Magnetic moments of Sr4Ir3CrO12 (P-1)

The starting structure is that of Sr4Ir3CoO12 (P-1), with Co replaced by Cr.

VASP relaxed the atoms and the lattice in PBE+U, with PBE PAW potentials (O, Cr_pv, Sr_sv, Ir), a 520 eV cutoff, Gaussian smearing of 0.05 eV, U = 3.7 eV on Cr d and 4×4×3 k-points along the computed cell's own vectors. r2SCAN was run once at that geometry, with no U, from the same starting spins. Its potential for Cr has the 3p shell in the core. The spins are collinear and spin–orbit coupling is left out, so no moment has an orbital part. An atom's moment is the part within a sphere round it, so the atoms' moments needn't add up to the cell's. In a test, such moments on V to Ni lay typically 0.2 to 0.4 μB from measured ordered moments.

Computing times, on virtual CPUs of a shared server
Method | k-points | Work | Runs | Total CPU time
PBE+U (VASP) | 4×4×3 | 1 cell of 20 atoms, relaxed | 5 | 9.5 h
r2SCAN (VASP) | 4×4×3 | 1 cell of 20 atoms, fixed geometry | 1 | 4.1 h
A total includes any relaxation, mostly from another method's geometry, and further runs for band edges, spin states, other properties or references, whose cells and meshes can differ.

In a metal, r2SCAN tends to overstate moments. The PBE+U formation energy is against the pure elements, each relaxed by the same method but with no U on Cr. It includes the fitted corrections of Wang et al. (2021) that the Materials Project uses: −0.687 eV for each O and −1.999 eV for each Cr. In a test on known compounds, such values lay typically 0.05 eV per atom from measured enthalpies, and over 0.18 in one case of ten. It doesn't show whether the crystal is stable against other compounds.

The crystal is triclinic (P-1). Its 20-atom cell in fractional coordinates:
a, b, c = 5.627, 5.596, 7.966 Å; α, β, γ = 90.56°, 90.07°, 90.1°
O 0.7677 0.2292 0.9662
O 0.6993 0.698 0.534
O 0.1974 0.8019 0.4698
O 0.2729 0.2715 0.035
O 0.2323 0.7708 0.0338
O 0.3007 0.302 0.466
O 0.8026 0.1981 0.5302
O 0.7271 0.7285 0.965
O 0.4258 0.0183 0.7499
O 0.0599 0.5115 0.7491
O 0.5742 0.9817 0.2501
O 0.9401 0.4885 0.2509
Cr 0 0.5 0
Sr 0.498 0.475 0.7578
Sr 0.9925 0.9715 0.7572
Sr 0.502 0.525 0.2422
Sr 0.0075 0.0285 0.2428
Ir 0.5 0 0.5
Ir 0 0.5 0.5
Ir 0.5 0 0

Spin moments in μB, in the same order of atoms:
PBE+U: −0.08 0.04 0.05 −0.08 −0.08 0.04 0.05 −0.08 −0.02 0.02 −0.02 0.02 2.86 0.00 0.00 0.00 0.00 0.15 0.33 −0.63
r2SCAN: −0.04 0.12 0.12 −0.05 −0.04 0.12 0.12 −0.05 0.12 0.12 0.12 0.12 2.72 0.00 0.00 0.00 0.00 0.64 0.87 −0.24

Property | Method and value
Net spin moment of the 20-atom cell | PBE+U gives 2.63 μB, r2SCAN gives 4.98 μB
Formation energy | PBE+U gives −2.181 eV/atom
Volume | PBE+U gives 12.54 Å³ per atom

In PBE+U the state given has antiparallel spins that don't cancel, and no gap or one of under 0.1 eV. Its spins started with sizes of 4 μB on Cr and 1 μB on Ir. The crystal was first relaxed from a start with parallel spins, and one other pattern of signs was then tried at that geometry. That ended with much the same moments as the first. An order that wasn't tried may lie lower. The relaxation kept the symmetry of the atoms and their starting spins. Any distortions of under 0.02 Å were then averaged out. r2SCAN reached another spin state than PBE+U did.